Relaxed structures: IrPt

Films of IrPt with (100) faces were cut to different thicknesses. Each has the bulk's composition, and bare surfaces. Indices refer to the conventional cell of the ordered crystal (C2/m). On the cubic axes of the simpler crystal in which Ir and Pt aren't told apart, (100) is of the type {111}. The in-plane lattice was held at the bulk's, and all atoms relaxed.

The (100) surface of IrPt (C2/m), 4.5 Å film, relaxed in PBE (VASP):
4
Lattice="4.7986 0 0 0 2.7821 0 0 0 15.305" pbc="T T F"
Pt 3.152 0 6.425
Ir 0.774 1.391 6.626
Ir 0.019 0 8.679
Pt 2.44 1.391 8.88

The (100) surface of IrPt (C2/m), 9.0 Å film, relaxed in PBE (VASP):
8
Lattice="4.7986 0 0 0 2.7821 0 0 0 19.8165" pbc="T T F"
Pt 3.198 0 6.467
Ir 0.774 1.391 6.63
Ir 0.024 0 8.761
Pt 2.401 1.391 8.82
Pt 3.985 1.391 10.996
Ir 1.563 0 11.055
Ir 0.813 1.391 13.186
Pt 3.188 0 13.35

The (100) surface of IrPt (C2/m), 13.5 Å film, relaxed in PBE (VASP):
12
Lattice="4.7986 0 0 0 2.7821 0 0 0 24.328" pbc="T T F"
Pt 3.19 0 6.46
Ir 0.766 1.391 6.629
Ir 0.025 0 8.759
Pt 2.404 1.391 8.827
Pt 4 1.391 11.015
Ir 1.552 0 11.073
Pt 3.179 0 13.313
Ir 0.828 1.391 13.255
Pt 4.775 0 15.501
Ir 2.355 1.391 15.569
Ir 1.615 0 17.699
Pt 3.989 1.391 17.868

The (100) surface of IrPt (C2/m), 18.0 Å film, relaxed in PBE (VASP):
16
Lattice="4.7986 0 0 0 2.7821 0 0 0 28.8395" pbc="T T F"
Pt 3.194 0 6.456
Ir 0.769 1.391 6.631
Ir 0.028 0 8.759
Pt 2.409 1.391 8.825
Pt 4.002 1.391 11.014
Ir 1.558 0 11.071
Pt 3.182 0 13.318
Ir 0.829 1.391 13.251
Pt 4.791 0 15.522
Ir 2.345 1.391 15.588
Ir 1.616 0 17.768
Pt 3.97 1.391 17.825
Pt 0.764 1.391 20.015
Ir 3.146 0 20.081
Ir 2.405 1.391 22.209
Pt 4.779 0 22.384
